Magnetic moments of Cs2Ti6V2O17 (C2/m)

The starting structure is that of K2Ti8O17 (C2/m), with the Ti on one of its sites replaced by V, and K replaced by Cs.

VASP relaxed the atoms and the lattice in PBE+U, with PBE PAW potentials (O, Ti_pv, V_pv, Cs_sv), a 520 eV cutoff, Gaussian smearing of 0.05 eV, U = 3.25 eV on V d and 6×6×2 k-points along the computed cell's own vectors. r2SCAN was run once at that geometry, with no U, from the same starting spins. The spins are collinear and spin–orbit coupling is left out, so no moment has an orbital part. An atom's moment is the part within a sphere round it, so the atoms' moments needn't add up to the cell's. In a test, such moments on V to Ni lay typically 0.2 to 0.4 μB from measured ordered moments. In a test, a search of spin orders like the one below ended with antiparallel spins for three in four known antiferromagnets, and with parallel ones for seven in eight ferromagnets.

Computing times, on virtual CPUs of a shared server
Method | k-points | Work | Runs | Total CPU time
PBE+U (VASP) | 6×6×2 | 1 cell of 27 atoms, relaxed | 3 | 3.7 h
r2SCAN (VASP) | 6×6×2 | 1 cell of 27 atoms, fixed geometry | 1 | 2.5 h
A total includes any relaxation, mostly from another method's geometry, and further runs for band edges, spin states, other properties or references, whose cells and meshes can differ.

The PBE+U formation energy is against the pure elements, each relaxed by the same method but with no U on V. It includes the fitted corrections of Wang et al. (2021) that the Materials Project uses: −0.687 eV for each O and −1.700 eV for each V. In a test on known compounds, such values lay typically 0.05 eV per atom from measured enthalpies, and over 0.18 in one case of ten. It doesn't show whether the crystal is stable against other compounds.

The crystal is monoclinic (C2/m). Its 27-atom cell in POSCAR format:
Cs2Ti6V2O17
1.0
0 -3.843 0
-8.4286 1.9215 0.2009
1.5667 0 -12.0151
O Ti V Cs
17 6 2 2
Direct
0.9244 0.8488 0.7895
0.884 0.768 0.5463
0.8391 0.6781 0.2955
0.8217 0.6433 0.0688
0.3617 0.7234 0.9261
0.3118 0.6236 0.6822
0.271 0.542 0.4329
0.2241 0.4483 0.1773
0.7759 0.5517 0.8227
0.729 0.458 0.5671
0.6882 0.3764 0.3178
0.6383 0.2766 0.0739
0.1783 0.3567 0.9312
0.1609 0.3219 0.7045
0.116 0.232 0.4537
0.0756 0.1512 0.2105
0 0 0
0.8908 0.7817 0.9298
0.839 0.678 0.675
0.8012 0.6025 0.4244
0.1988 0.3975 0.5756
0.161 0.322 0.325
0.1092 0.2183 0.0702
0.7535 0.507 0.1599
0.2465 0.493 0.8401
0.4479 0.8957 0.2204
0.5521 0.1043 0.7796

Spin moments in μB, in the same order of atoms:
PBE+U: 0.00 0.00 0.00 −0.09 −0.01 0.00 0.00 0.00 0.00 0.00 0.00 −0.01 −0.09 0.00 0.00 0.00 0.00 0.01 0.00 0.02 0.02 0.00 0.01 1.05 1.05 0.00 0.00
r2SCAN: 0.00 0.00 0.00 −0.10 −0.01 0.00 0.00 0.01 0.01 0.00 0.00 −0.01 −0.10 0.00 0.00 0.00 0.00 0.01 0.00 0.02 0.02 0.00 0.01 1.02 1.02 0.00 0.00

Net spin moment of the 27-atom cell: PBE+U gives 2.00 μB, r2SCAN gives 2.00 μB
Formation energy: PBE+U gives −3.125 eV/atom
Volume: PBE+U gives 14.37 Å³ per atom

In PBE+U the state given has parallel spins, and a gap at the computed k-points. Its spins started with sizes of 0.6 μB on Ti and 3 μB on V. The crystal was first relaxed from a start with parallel spins, and one other pattern of signs was then tried at that geometry. The first state is the one given. The other had antiparallel spins that cancel, and lay within 1 meV per atom of V of it, above or below. So small a difference leaves the true order open. The relaxation kept the symmetry of the atoms and their starting spins. Any distortions of under 0.02 Å were then averaged out.